Relaxed structures: BaO2

In BaO2, one O atom in 16 was replaced by B, Si or As. All runs used one cell of 24 atoms, in which the atoms and the lattice relaxed.

BaO2 (I4/mmm), relaxed in r2SCAN+rVV10:
{"group": "I4/mmm", "cell": {"a": 3.791, "c": 6.812}, "sites": [["Ba", "2a", 0, 0, 0], ["O", "4e", 0, 0, 0.3914]]}

B substituting for O in BaO2 (I4/mmm), 1 in 16, spin-polarized, relaxed in r2SCAN:
24
Lattice="0.0049 -7.7592 0.034 -7.7581 0.0049 -0.0342 -3.9114 3.9118 -6.8905" pbc="T T T"
Ba -3.906 0.034 -6.867
Ba -7.797 3.907 -6.901
O -9.675 -1.886 -6.18
O -5.874 -1.884 -6.157
O -5.874 1.919 -6.18
O -9.749 1.99 -6.183
O -7.894 -3.89 -4.184
O -7.774 0.017 -4.214
O -3.866 0.134 -4.183
B -4.011 -3.747 -3.954
Ba -5.944 -1.819 -3.49
Ba -9.605 1.851 -3.47
Ba -9.622 -1.87 -3.441
Ba -5.882 1.86 -3.439
O -3.727 -4.031 -2.724
O -7.701 -3.856 -2.717
O -3.902 -0.057 -2.716
O -7.795 0.037 -2.736
O -5.813 -5.792 -0.769
O -5.821 -1.935 -0.776
O -1.965 -1.946 -0.768
O -1.952 -5.806 -0.743
Ba -0.024 -7.735 0.009
Ba -3.875 -3.881 -0.014

B substituting for O in BaO2 (I4/mmm), 1 in 16, spin-polarized, relaxed in PBEsol:
24
Lattice="0.0078 -7.6796 0.0297 -7.6795 0.0078 -0.0298 -3.8699 3.8699 -6.7767" pbc="T T T"
Ba -7.706 0.03 -6.772
Ba -3.864 0.029 -6.754
Ba -7.713 3.867 -6.784
O -9.598 -1.896 -6.069
O -5.779 1.922 -6.069
O -9.651 1.975 -6.071
O -5.803 -1.874 -6.045
O -7.699 0.023 -4.153
O -7.81 -3.85 -4.12
O -3.827 0.135 -4.12
B -3.966 -3.71 -3.908
Ba -9.508 -1.846 -3.386
Ba -5.881 -1.795 -3.424
Ba -9.513 1.836 -3.411
Ba -5.83 1.832 -3.386
O -3.696 -3.979 -2.679
O -7.611 -3.818 -2.666
O -3.857 -0.065 -2.666
O -7.719 0.043 -2.686
O -5.737 -5.715 -0.759
O -5.758 -1.918 -0.764
O -1.962 -1.938 -0.759
O -1.937 -5.738 -0.734
Ba -0.026 0.021 -0.043

B substituting for O in BaO2 (I4/mmm), 1 in 16, spin-polarized, relaxed in r2SCAN+rVV10:
24
Lattice="0.0035 -7.7142 0.0313 -7.7149 0.0035 -0.0309 -3.8862 3.8862 -6.8461" pbc="T T T"
Ba -7.747 3.882 -6.854
Ba -3.883 0.028 -6.823
O -9.624 -1.884 -6.132
O -5.838 -1.876 -6.113
O -5.831 1.909 -6.133
O -9.692 1.976 -6.137
O -7.835 -3.871 -4.159
O -7.732 0.017 -4.192
O -3.845 0.121 -4.16
B -3.987 -3.728 -3.942
Ba -5.904 -1.808 -3.463
Ba -9.564 -1.865 -3.418
Ba -9.557 1.84 -3.446
Ba -5.852 1.851 -3.419
O -3.715 -4 -2.707
O -7.661 -3.842 -2.691
O -3.876 -0.055 -2.692
O -7.752 0.036 -2.715
O -5.777 -5.762 -0.763
O -5.791 -1.925 -0.773
O -1.953 -1.938 -0.764
O -1.945 -5.771 -0.743
Ba -0.023 -7.692 -0.002
Ba -3.858 -3.858 -0.012

Si substituting for O in BaO2 (I4/mmm), 1 in 16, spin-polarized, relaxed in r2SCAN:
{"group": "I4mm", "cell": {"a": 7.756, "c": 14.173}, "sites": [["Ba", "2a", 0, 0, 0.0174], ["Ba", "2a", 0, 0, 0.5057], ["Ba", "4b", 0, 0.5, 0.4918], ["Ba", "8c", 0.2384, 0.2384, 0.2418], ["O", "2a", 0, 0, 0.1983], ["O", "2a", 0, 0, 0.3027], ["O", "2a", 0, 0, 0.6941], ["O", "4b", 0, 0.5, 0.1939], ["O", "4b", 0, 0.5, 0.2988], ["O", "8c", 0.2463, 0.2463, 0.452], ["O", "8c", 0.2497, 0.2497, 0.0567], ["Si", "2a", 0, 0, 0.8108]]}

Si substituting for O in BaO2 (I4/mmm), 1 in 16, spin-polarized, relaxed in PBEsol:
{"group": "I4mm", "cell": {"a": 7.657, "c": 14.06}, "sites": [["Ba", "2a", 0, 0, 0.0191], ["Ba", "2a", 0, 0, 0.5065], ["Ba", "4b", 0, 0.5, 0.4887], ["Ba", "8c", 0.2392, 0.2392, 0.2401], ["O", "2a", 0, 0, 0.1983], ["O", "2a", 0, 0, 0.3028], ["O", "2a", 0, 0, 0.6956], ["O", "4b", 0, 0.5, 0.1941], ["O", "4b", 0, 0.5, 0.2991], ["O", "8c", 0.2481, 0.2481, 0.4525], ["O", "8c", 0.249, 0.249, 0.5573], ["Si", "2a", 0, 0, 0.8145]]}

Si substituting for O in BaO2 (I4/mmm), 1 in 16, spin-polarized, relaxed in r2SCAN+rVV10:
{"group": "I4mm", "cell": {"a": 7.722, "c": 14.022}, "sites": [["Ba", "2a", 0, 0, 0.0178], ["Ba", "2a", 0, 0, 0.5045], ["Ba", "4b", 0, 0.5, 0.4927], ["Ba", "8c", 0.2384, 0.2384, 0.243], ["O", "2a", 0, 0, 0.1991], ["O", "2a", 0, 0, 0.3044], ["O", "2a", 0, 0, 0.693], ["O", "4b", 0, 0.5, 0.1932], ["O", "4b", 0, 0.5, 0.2992], ["O", "8c", 0.2471, 0.2471, 0.4506], ["O", "8c", 0.25, 0.25, 0.5564], ["Si", "2a", 0, 0, 0.8109]]}
